Monoclinic Hf3Ti2S5Se5 from first principles

The starting structure is that of HfS2 (P-3m1), with 2/5 of the Hf replaced by Ti and 1/2 of the S replaced by Se in one ordered arrangement.

How was it computed?
r2SCAN+D3(BJ): meta-GGA DFT (our DFT code), gave the structure
HSE06+D3(BJ): hybrid DFT (our DFT code), at the r2SCAN+D3(BJ) geometry
rVV10: plane-wave DFT (our DFT code), relaxed for itself

Computing times, on virtual CPUs of a shared AMD EPYC server
Method | k-points | One run
r2SCAN+D3(BJ) (our DFT code) | 8×8×2 | 1.7 min on 4 CPUs
r2SCAN+D3(BJ) (VASP) | 8×8×2 | not given
rVV10 (our DFT code) | 8×8×2 | 97 s on 2 CPUs
r2SCAN (our DFT code) | 8×8×2 | 1.8 min on 2 CPUs
HSE06+D3(BJ) (our DFT code) | 6×6×2 | 2.9 min on 8 CPUs
HSE12 (our DFT code) | 6×6×2 | 3.8 min on 8 CPUs
One run is the wall time to compute the 15-atom cell from scratch, at fixed geometry with those k-points, plus any analysis of its bands, orbitals and charges, which differs between methods. Semilocal runs correct the energies, forces and stresses of HSE06+D3(BJ) (our DFT code) and HSE12 (our DFT code) for a coarse k-mesh, and a single run's time leaves them out.

The formation energy's elemental references include the S8 molecule. The HSE06+D3(BJ) k-mesh is coarse, which can put its gap about 0.05 eV off. The density of states is a broadened average over interpolated bands, and can be 20% or more from the value at the Fermi level itself. A review of the runs doubts the band gap from rVV10 (our DFT code), as a threshold in the analysis may have set a very small gap to zero, or decided whether a gap counts as direct.

Where are the atoms?
The crystal is monoclinic (Cm). Its primitive cell in extended XYZ format, in Å:
15
Lattice="0 -3.6132 0 -6.8487 1.8066 -0.0035 0.4458 0 -13.7887" pbc="T T T"
S -2.813 0 -10.658
S -6.138 -1.807 -11.21
S -4.159 -1.807 -8.02
S -0.821 -1.807 -8.415
S -5.573 0 -5.397
Ti -2.507 0 -8.243
Ti -3.96 -1.807 -5.644
Se -2.098 0 -5.774
Se -0.424 0 -2.607
Se -3.468 -1.807 -3.106
Se -1.476 -1.807 -13.545
Se -4.95 0 -0.22
Hf 0.441 0 -13.725
Hf -1.055 -1.807 -10.892
Hf -5.374 0 -2.877

What does the calculation predict?
Method | Band gap (eV) | Formation energy (eV/atom) | Volume per atom (Å³) | Density of states within 0.4 eV of E_F (states/eV per atom)
r2SCAN+D3(BJ) | 0.24 | −1.588 | 22.75 | n/a
HSE06+D3(BJ) | 0.69 | n/a | n/a | n/a
rVV10 | 0.00 | −1.375 | 23.24 | 0.26

The r2SCAN+D3(BJ) gap is so narrow that the bands may be crossed or inverted. The hybrid HSE12 in our DFT code disagrees on the band gap, giving 0.95 eV.